Relaxed structures: NbN

In NbN, one Nb atom in 18 was replaced by Co, Cu or Pd. All runs used one cell of 36 atoms, in which the atoms and the lattice relaxed.

NbN (P-6m2), relaxed in HISS:
{"group": "P-6m2", "cell": {"a": 2.926, "c": 2.852}, "sites": [["N", "1f", "2/3", "1/3", 0.5], ["Nb", "1a", 0, 0, 0]]}

Co substituting for Nb in NbN (P-6m2), 1 in 18, relaxed in r2SCAN:
{"group": "R3m", "cell": {"a": 8.838, "c": 17.195}, "sites": [["Co", "3a", 0, 0, 0.0199], ["N", "9b", 0.097, 0.5485, 0.5795], ["N", "9b", 0.1069, 0.5535, 0.749], ["N", "9b", 0.1096, 0.5548, 0.0815], ["N", "9b", 0.1108, 0.5554, 0.2503], ["N", "9b", 0.1109, 0.5555, 0.9168], ["N", "9b", 0.1111, 0.2222, 0.7501], ["Nb", "3a", 0, 0, 0.1655], ["Nb", "3a", 0, 0, 0.3328], ["Nb", "3a", 0, 0, 0.4996], ["Nb", "3a", 0, 0, 0.6677], ["Nb", "3a", 0, 0, 0.8398], ["Nb", "18c", 0.001, 0.3343, 0.8328], ["Nb", "18c", 0.0021, 0.3309, 0.9994]]}

Co substituting for Nb in NbN (P-6m2), 1 in 18, relaxed in PBEsol:
{"group": "R3m", "cell": {"a": 8.784, "c": 17.074}, "sites": [["Co", "3a", 0, 0, 0.6852], ["N", "9b", 0.097, 0.5485, 0.2463], ["N", "9b", 0.107, 0.5535, 0.416], ["N", "9b", 0.1095, 0.5548, 0.7482], ["N", "9b", 0.1109, 0.5554, 0.5834], ["N", "9b", 0.1109, 0.2218, 0.4169], ["N", "9b", 0.1111, 0.2221, 0.2502], ["Nb", "3a", 0, 0, 0.1662], ["Nb", "3a", 0, 0, 0.3344], ["Nb", "3a", 0, 0, 0.5065], ["Nb", "3a", 0, 0, 0.832], ["Nb", "3a", 0, 0, 0.9995], ["Nb", "18c", 0.0002, 0.3325, 0.8327], ["Nb", "18c", 0.0018, 0.3305, 0.6661]]}

Co substituting for Nb in NbN (P-6m2), 1 in 18, relaxed in HSE06:
{"group": "R3m", "cell": {"a": 8.783, "c": 17.086}, "sites": [["Co", "3a", 0, 0, 0.0205], ["N", "9b", 0.0963, 0.5481, 0.5796], ["N", "9b", 0.1066, 0.5533, 0.7487], ["N", "9b", 0.1097, 0.5549, 0.0816], ["N", "9b", 0.1108, 0.5554, 0.2503], ["N", "9b", 0.111, 0.222, 0.7501], ["N", "9b", 0.1111, 0.5555, 0.9168], ["Nb", "3a", 0, 0, 0.1655], ["Nb", "3a", 0, 0, 0.3328], ["Nb", "3a", 0, 0, 0.4995], ["Nb", "3a", 0, 0, 0.6678], ["Nb", "3a", 0, 0, 0.84], ["Nb", "18c", 0.001, 0.3343, 0.8328], ["Nb", "18c", 0.0021, 0.331, 0.9994]]}

Co substituting for Nb in NbN (P-6m2), 1 in 18, relaxed in HISS:
{"group": "R3m", "cell": {"a": 8.758, "c": 17.05}, "sites": [["Co", "3a", 0, 0, 0.0211], ["N", "9b", 0.0959, 0.548, 0.5795], ["N", "9b", 0.1064, 0.5532, 0.7484], ["N", "9b", 0.1098, 0.5549, 0.0816], ["N", "9b", 0.1106, 0.5553, 0.2504], ["N", "9b", 0.1111, 0.2222, 0.2502], ["N", "9b", 0.1111, 0.2222, 0.75], ["Nb", "3a", 0, 0, 0.1655], ["Nb", "3a", 0, 0, 0.3328], ["Nb", "3a", 0, 0, 0.4996], ["Nb", "3a", 0, 0, 0.6678], ["Nb", "3a", 0, 0, 0.84], ["Nb", "18c", 0.0011, 0.3343, 0.8328], ["Nb", "18c", 0.0021, 0.3377, 0.666]]}

Cu substituting for Nb in NbN (P-6m2), 1 in 18, relaxed in r2SCAN:
{"group": "R3m", "cell": {"a": 8.867, "c": 17.13}, "sites": [["Cu", "3a", 0, 0, 0.6668], ["N", "9b", 0.0992, 0.5496, 0.2477], ["N", "9b", 0.0992, 0.5496, 0.4191], ["N", "9b", 0.1095, 0.5548, 0.7483], ["N", "9b", 0.1099, 0.555, 0.5833], ["N", "9b", 0.1107, 0.2214, 0.4173], ["N", "9b", 0.1109, 0.5555, 0.9174], ["Nb", "3a", 0, 0, 0.1663], ["Nb", "3a", 0, 0, 0.3344], ["Nb", "3a", 0, 0, 0.5057], ["Nb", "3a", 0, 0, 0.8284], ["Nb", "3a", 0, 0, 0.9988], ["Nb", "18c", 0.0011, 0.3335, 0.8333], ["Nb", "18c", 0.0012, 0.3365, 0.3333]]}

Cu substituting for Nb in NbN (P-6m2), 1 in 18, relaxed in PBEsol:
{"group": "R3m", "cell": {"a": 8.812, "c": 17.019}, "sites": [["Cu", "3a", 0, 0, 0.0003], ["N", "9b", 0.0986, 0.5493, 0.581], ["N", "9b", 0.0988, 0.5494, 0.7526], ["N", "9b", 0.1097, 0.5548, 0.0818], ["N", "9b", 0.1101, 0.5551, 0.9166], ["N", "9b", 0.1106, 0.2211, 0.7507], ["N", "9b", 0.1111, 0.2222, 0.584], ["Nb", "3a", 0, 0, 0.1618], ["Nb", "3a", 0, 0, 0.3322], ["Nb", "3a", 0, 0, 0.4996], ["Nb", "3a", 0, 0, 0.6677], ["Nb", "3a", 0, 0, 0.8392], ["Nb", "18c", 0.0012, 0.3336, 0.1666], ["Nb", "18c", 0.0016, 0.3366, 0.6667]]}

Cu substituting for Nb in NbN (P-6m2), 1 in 18, relaxed in HSE06:
{"group": "R3m", "cell": {"a": 8.815, "c": 17.022}, "sites": [["Cu", "3a", 0, 0, 0.9997], ["N", "9b", 0.0982, 0.5491, 0.7526], ["N", "9b", 0.0983, 0.5491, 0.581], ["N", "9b", 0.1093, 0.5547, 0.0816], ["N", "9b", 0.1098, 0.5549, 0.9167], ["N", "9b", 0.1106, 0.2212, 0.7507], ["N", "9b", 0.1111, 0.5555, 0.2507], ["Nb", "3a", 0, 0, 0.1616], ["Nb", "3a", 0, 0, 0.3322], ["Nb", "3a", 0, 0, 0.4996], ["Nb", "3a", 0, 0, 0.6678], ["Nb", "3a", 0, 0, 0.8391], ["Nb", "18c", 0.0011, 0.3335, 0.1667], ["Nb", "18c", 0.0011, 0.3366, 0.6667]]}

Cu substituting for Nb in NbN (P-6m2), 1 in 18, relaxed in HISS:
{"group": "R3m", "cell": {"a": 8.791, "c": 16.982}, "sites": [["Cu", "3a", 0, 0, 0.9996], ["N", "9b", 0.0982, 0.5491, 0.7525], ["N", "9b", 0.0984, 0.5492, 0.5811], ["N", "9b", 0.1093, 0.5546, 0.0816], ["N", "9b", 0.1098, 0.5549, 0.9167], ["N", "9b", 0.1106, 0.2213, 0.7507], ["N", "9b", 0.111, 0.5555, 0.2508], ["Nb", "3a", 0, 0, 0.1616], ["Nb", "3a", 0, 0, 0.3321], ["Nb", "3a", 0, 0, 0.4996], ["Nb", "3a", 0, 0, 0.6678], ["Nb", "3a", 0, 0, 0.8391], ["Nb", "18c", 0.0009, 0.3366, 0.6667], ["Nb", "18c", 0.001, 0.3335, 0.1667]]}

Pd substituting for Nb in NbN (P-6m2), 1 in 18, relaxed in r2SCAN:
{"group": "R3m", "cell": {"a": 8.882, "c": 17.205}, "sites": [["N", "9b", 0.0923, 0.5461, 0.5788], ["N", "9b", 0.0925, 0.5463, 0.7536], ["N", "9b", 0.1096, 0.5548, 0.0813], ["N", "9b", 0.11, 0.555, 0.9169], ["N", "9b", 0.1105, 0.5552, 0.2509], ["N", "9b", 0.111, 0.5555, 0.4168], ["Nb", "3a", 0, 0, 0.1632], ["Nb", "3a", 0, 0, 0.3324], ["Nb", "3a", 0, 0, 0.4997], ["Nb", "3a", 0, 0, 0.6677], ["Nb", "3a", 0, 0, 0.8391], ["Nb", "18c", 0.0004, 0.3371, 0.6663], ["Nb", "18c", 0.0014, 0.3339, 0.1664], ["Pd", "3a", 0, 0, 0.0066]]}

Pd substituting for Nb in NbN (P-6m2), 1 in 18, relaxed in PBEsol:
{"group": "R3m", "cell": {"a": 8.826, "c": 17.091}, "sites": [["N", "9b", 0.0924, 0.5462, 0.5788], ["N", "9b", 0.093, 0.5465, 0.7537], ["N", "9b", 0.1098, 0.5549, 0.0813], ["N", "9b", 0.1103, 0.5551, 0.9168], ["N", "9b", 0.111, 0.2219, 0.7503], ["N", "9b", 0.111, 0.5555, 0.2508], ["Nb", "3a", 0, 0, 0.1634], ["Nb", "3a", 0, 0, 0.3325], ["Nb", "3a", 0, 0, 0.4997], ["Nb", "3a", 0, 0, 0.6677], ["Nb", "3a", 0, 0, 0.839], ["Nb", "18c", 0.0011, 0.3372, 0.6663], ["Nb", "18c", 0.0015, 0.334, 0.1664], ["Pd", "3a", 0, 0, 0.0063]]}

Pd substituting for Nb in NbN (P-6m2), 1 in 18, relaxed in HSE06:
{"group": "R3m", "cell": {"a": 8.829, "c": 17.092}, "sites": [["N", "9b", 0.0914, 0.5457, 0.2457], ["N", "9b", 0.0918, 0.5459, 0.4205], ["N", "9b", 0.1097, 0.5548, 0.7479], ["N", "9b", 0.11, 0.555, 0.5835], ["N", "9b", 0.1104, 0.5552, 0.9177], ["N", "9b", 0.111, 0.5555, 0.0835], ["Nb", "3a", 0, 0, 0.1665], ["Nb", "3a", 0, 0, 0.3344], ["Nb", "3a", 0, 0, 0.5056], ["Nb", "3a", 0, 0, 0.8293], ["Nb", "3a", 0, 0, 0.999], ["Nb", "18c", 0.0002, 0.3372, 0.3331], ["Nb", "18c", 0.0015, 0.334, 0.8332], ["Pd", "3a", 0, 0, 0.6707]]}

Pd substituting for Nb in NbN (P-6m2), 1 in 18, relaxed in HISS:
{"group": "R3m", "cell": {"a": 8.806, "c": 17.052}, "sites": [["N", "9b", 0.0912, 0.5456, 0.2465], ["N", "9b", 0.0917, 0.5459, 0.4213], ["N", "9b", 0.1099, 0.5549, 0.5837], ["N", "9b", 0.11, 0.555, 0.7481], ["N", "9b", 0.11, 0.555, 0.9181], ["N", "9b", 0.1106, 0.5553, 0.0836], ["Nb", "3a", 0, 0, 0.1668], ["Nb", "3a", 0, 0, 0.3344], ["Nb", "3a", 0, 0, 0.5041], ["Nb", "3a", 0, 0, 0.8278], ["Nb", "3a", 0, 0, 0.9988], ["Nb", "18c", 0.0019, 0.3343, 0.8336], ["Nb", "18c", 0.004, 0.3335, 0.6669], ["Pd", "3a", 0, 0, 0.6612]]}
